Relaxed structures: CsBr

Hydrostatic pressure was applied to CsBr. The atoms and the lattice relaxed at each pressure.

CsBr (Fm-3m), at 1 GPa, relaxed in PBEsol (ABINIT):
{"group": "Fm-3m", "cell": {"a": 7.034}, "sites": [["Br", "4b", 0, 0, 0.5], ["Cs", "4a", 0, 0, 0]]}

CsBr (Fm-3m), at 2 GPa, relaxed in PBEsol (ABINIT):
{"group": "Fm-3m", "cell": {"a": 6.917}, "sites": [["Br", "4b", 0, 0, 0.5], ["Cs", "4a", 0, 0, 0]]}

CsBr (Fm-3m), at 3 GPa, relaxed in PBEsol (ABINIT):
{"group": "Fm-3m", "cell": {"a": 6.824}, "sites": [["Br", "4b", 0, 0, 0.5], ["Cs", "4a", 0, 0, 0]]}
